Relaxed structures: VCoCu

Films of VCoCu with (010) faces were cut to different thicknesses. Each has the bulk's composition, and bare surfaces. Indices refer to the conventional cell of the ordered crystal (Imm2). The in-plane lattice was held at the bulk's, and all atoms relaxed.

VCoCu (Imm2), relaxed in PBEsol:
{"group": "Imm2", "cell": {"a": 2.542, "b": 3.5, "c": 7.58}, "sites": [["Co", "2a", 0, 0, 0.6652], ["Cu", "2a", 0, 0, 0.3303], ["V", "2a", 0, 0, 0.0044]]}

The (010) surface of VCoCu (Imm2), 3.5 Å film, relaxed in PBEsol:
6
Lattice="7.5802 0 0 0 2.5424 0 0 0 14.7499" pbc="T T F"
Cu 1.191 1.271 6.165
V 3.948 1.271 6.695
Co 6.231 1.271 6.909
Co 2.44 0 7.841
V 0.158 0 8.055
Cu 4.981 0 8.585

The (010) surface of VCoCu (Imm2), 7.0 Å film, relaxed in PBEsol:
12
Lattice="7.5802 0 0 0 2.5424 0 0 0 18.2498" pbc="T T F"
Cu 1.27 1.271 6.413
V 3.878 1.271 6.607
Co 6.21 1.271 6.61
Co 2.567 0 8.155
V 7.524 0 8.193
Cu 5.082 0 8.366
Cu 1.292 1.271 9.883
V 3.734 1.271 10.056
Co 6.357 1.271 10.095
V 0.088 0 11.643
Co 2.42 0 11.64
Cu 5.06 0 11.837

The (010) surface of VCoCu (Imm2), 10.5 Å film, relaxed in PBEsol:
18
Lattice="7.5802 0 0 0 2.5424 0 0 0 21.7497" pbc="T T F"
Cu 1.272 1.271 6.398
V 3.853 1.271 6.596
Co 6.229 1.271 6.612
Co 2.535 0 8.186
V 7.556 0 8.208
Cu 5.079 0 8.325
Cu 1.29 1.271 9.982
V 3.743 1.271 10.016
Co 6.345 1.271 10.017
Co 2.555 0 11.732
V 7.533 0 11.734
Cu 5.08 0 11.767
Cu 1.289 1.271 13.425
V 3.766 1.271 13.542
Co 6.325 1.271 13.564
Co 2.439 0 15.138
V 0.063 0 15.153
Cu 5.062 0 15.352

The (010) surface of VCoCu (Imm2), 14.0 Å film, relaxed in PBEsol:
24
Lattice="7.5802 0 0 0 2.5424 0 0 0 25.2495" pbc="T T F"
Cu 1.272 1.271 6.398
V 3.861 1.271 6.604
Co 6.216 1.271 6.611
Co 2.534 0 8.182
V 7.557 0 8.209
Cu 5.08 0 8.343
Cu 1.289 1.271 9.979
V 3.722 1.271 10.018
Co 6.366 1.271 10.021
Cu 5.08 0 11.731
Co 2.522 0 11.757
V 7.563 0 11.757
Cu 1.289 1.271 13.519
V 3.773 1.271 13.492
Co 6.312 1.271 13.493
Co 2.576 0 15.228
V 7.512 0 15.231
Cu 5.079 0 15.27
Cu 1.29 1.271 16.907
V 3.767 1.271 17.041
Co 6.324 1.271 17.067
V 0.071 0 18.645
Co 2.426 0 18.638
Cu 5.062 0 18.852
